Relaxed structures: Mg2Cd2S3Te

In Mg2Cd2S3Te, every Mg atom was replaced by Be, Hg or Pb. Each began in the structure of Mg2Cd2S3Te, and the atoms and the lattice relaxed within its symmetry.

Mg2Cd2S3Te (R3m), relaxed in vdW-DF3-opt2 (Quantum ESPRESSO):
{"group": "R3m", "cell": {"a": 4.216, "c": 41.446}, "sites": [["Cd", "3a", 0, 0, 0.2508], ["Cd", "3a", 0, 0, 0.9986], ["Mg", "3a", 0, 0, 0.5064], ["Mg", "3a", 0, 0, 0.7439], ["S", "3a", 0, 0, 0.189], ["S", "3a", 0, 0, 0.6849], ["S", "3a", 0, 0, 0.9372], ["Te", "3a", 0, 0, 0.4391]]}

Mg2Cd2S3Te (R3m), relaxed in HISS (our DFT code):
{"group": "R3m", "cell": {"a": 4.196, "c": 41.348}, "sites": [["Cd", "3a", 0, 0, 0.0015], ["Cd", "3a", 0, 0, 0.7491], ["Mg", "3a", 0, 0, 0.2563], ["Mg", "3a", 0, 0, 0.4937], ["S", "3a", 0, 0, 0.0627], ["S", "3a", 0, 0, 0.3153], ["S", "3a", 0, 0, 0.8105], ["Te", "3a", 0, 0, 0.561]]}

Mg2Cd2S3Te (R3m), relaxed in AM05 (SIESTA):
{"group": "R3m", "cell": {"a": 4.23, "c": 41.562}, "sites": [["Cd", "3a", 0, 0, 0.2512], ["Cd", "3a", 0, 0, 0.9983], ["Mg", "3a", 0, 0, 0.5067], ["Mg", "3a", 0, 0, 0.7436], ["S", "3a", 0, 0, 0.1898], ["S", "3a", 0, 0, 0.6842], ["S", "3a", 0, 0, 0.9371], ["Te", "3a", 0, 0, 0.4392]]}

Be2Cd2S3Te (R3m), relaxed in PBEsol (our DFT code):
{"group": "R3m", "cell": {"a": 3.898, "c": 38.878}, "sites": [["Be", "3a", 0, 0, 0.4998], ["Be", "3a", 0, 0, 0.7489], ["Cd", "3a", 0, 0, 0.0028], ["Cd", "3a", 0, 0, 0.2452], ["S", "3a", 0, 0, 0.1807], ["S", "3a", 0, 0, 0.6959], ["S", "3a", 0, 0, 0.9389], ["Te", "3a", 0, 0, 0.4377]]}

Be2Cd2S3Te (R3m), relaxed in vdW-DF3-opt2 (Quantum ESPRESSO):
{"group": "R3m", "cell": {"a": 3.924, "c": 39.27}, "sites": [["Be", "3a", 0, 0, 0.4996], ["Be", "3a", 0, 0, 0.749], ["Cd", "3a", 0, 0, 0.0028], ["Cd", "3a", 0, 0, 0.245], ["S", "3a", 0, 0, 0.1805], ["S", "3a", 0, 0, 0.6964], ["S", "3a", 0, 0, 0.939], ["Te", "3a", 0, 0, 0.4377]]}

Be2Cd2S3Te (R3m), relaxed in HISS (our DFT code):
{"group": "R3m", "cell": {"a": 3.916, "c": 39.009}, "sites": [["Be", "3a", 0, 0, 0.4994], ["Be", "3a", 0, 0, 0.7488], ["Cd", "3a", 0, 0, 0.003], ["Cd", "3a", 0, 0, 0.2455], ["S", "3a", 0, 0, 0.181], ["S", "3a", 0, 0, 0.6959], ["S", "3a", 0, 0, 0.939], ["Te", "3a", 0, 0, 0.4375]]}

Hg2Cd2S3Te (R3m), relaxed in PBEsol (our DFT code):
{"group": "R3m", "cell": {"a": 4.244, "c": 41.757}, "sites": [["Cd", "3a", 0, 0, 0.0023], ["Cd", "3a", 0, 0, 0.7474], ["Hg", "3a", 0, 0, 0.2576], ["Hg", "3a", 0, 0, 0.4932], ["S", "3a", 0, 0, 0.0629], ["S", "3a", 0, 0, 0.3178], ["S", "3a", 0, 0, 0.808], ["Te", "3a", 0, 0, 0.5607]]}

Hg2Cd2S3Te (R3m), relaxed in vdW-DF3-opt2 (Quantum ESPRESSO):
{"group": "R3m", "cell": {"a": 4.29, "c": 42.286}, "sites": [["Cd", "3a", 0, 0, 0.2527], ["Cd", "3a", 0, 0, 0.9975], ["Hg", "3a", 0, 0, 0.5069], ["Hg", "3a", 0, 0, 0.7421], ["S", "3a", 0, 0, 0.1923], ["S", "3a", 0, 0, 0.6819], ["S", "3a", 0, 0, 0.9371], ["Te", "3a", 0, 0, 0.4394]]}

Hg2Cd2S3Te (R3m), relaxed in HISS (our DFT code):
{"group": "R3m", "cell": {"a": 4.264, "c": 41.729}, "sites": [["Cd", "3a", 0, 0, 0.2525], ["Cd", "3a", 0, 0, 0.9982], ["Hg", "3a", 0, 0, 0.5055], ["Hg", "3a", 0, 0, 0.7432], ["S", "3a", 0, 0, 0.1917], ["S", "3a", 0, 0, 0.6828], ["S", "3a", 0, 0, 0.9373], ["Te", "3a", 0, 0, 0.4388]]}

Pb2Cd2S3Te (R3m), unstable to distortion according to a learned potential, relaxed in r2SCAN (our DFT code):
{"group": "R3m", "cell": {"a": 4.251, "c": 48.767}, "sites": [["Cd", "3a", 0, 0, 0.0086], ["Cd", "3a", 0, 0, 0.7423], ["Pb", "3a", 0, 0, 0.2627], ["Pb", "3a", 0, 0, 0.4898], ["S", "3a", 0, 0, 0.0627], ["S", "3a", 0, 0, 0.3275], ["S", "3a", 0, 0, 0.7967], ["Te", "3a", 0, 0, 0.5596]]}

Pb2Cd2S3Te (R3m), unstable to distortion according to a learned potential, relaxed in vdW-DF3-opt2 (Quantum ESPRESSO):
{"group": "R3m", "cell": {"a": 4.245, "c": 48.51}, "sites": [["Cd", "3a", 0, 0, 0.0083], ["Cd", "3a", 0, 0, 0.7428], ["Pb", "3a", 0, 0, 0.263], ["Pb", "3a", 0, 0, 0.4906], ["S", "3a", 0, 0, 0.0624], ["S", "3a", 0, 0, 0.3266], ["S", "3a", 0, 0, 0.7971], ["Te", "3a", 0, 0, 0.5593]]}

Pb2Cd2S3Te (R3m), unstable to distortion according to a learned potential, relaxed in HISS (our DFT code):
{"group": "R3m", "cell": {"a": 4.229, "c": 48.806}, "sites": [["Cd", "3a", 0, 0, 0.2579], ["Cd", "3a", 0, 0, 0.9914], ["Pb", "3a", 0, 0, 0.5106], ["Pb", "3a", 0, 0, 0.7376], ["S", "3a", 0, 0, 0.2032], ["S", "3a", 0, 0, 0.6721], ["S", "3a", 0, 0, 0.9372], ["Te", "3a", 0, 0, 0.4401]]}

Pb2Cd2S3Te (R3m), unstable to distortion according to a learned potential, relaxed in AM05 (SIESTA):
{"group": "R3m", "cell": {"a": 4.265, "c": 48.45}, "sites": [["Cd", "3a", 0, 0, 0.2574], ["Cd", "3a", 0, 0, 0.9915], ["Pb", "3a", 0, 0, 0.5097], ["Pb", "3a", 0, 0, 0.7372], ["S", "3a", 0, 0, 0.203], ["S", "3a", 0, 0, 0.6731], ["S", "3a", 0, 0, 0.9374], ["Te", "3a", 0, 0, 0.4407]]}
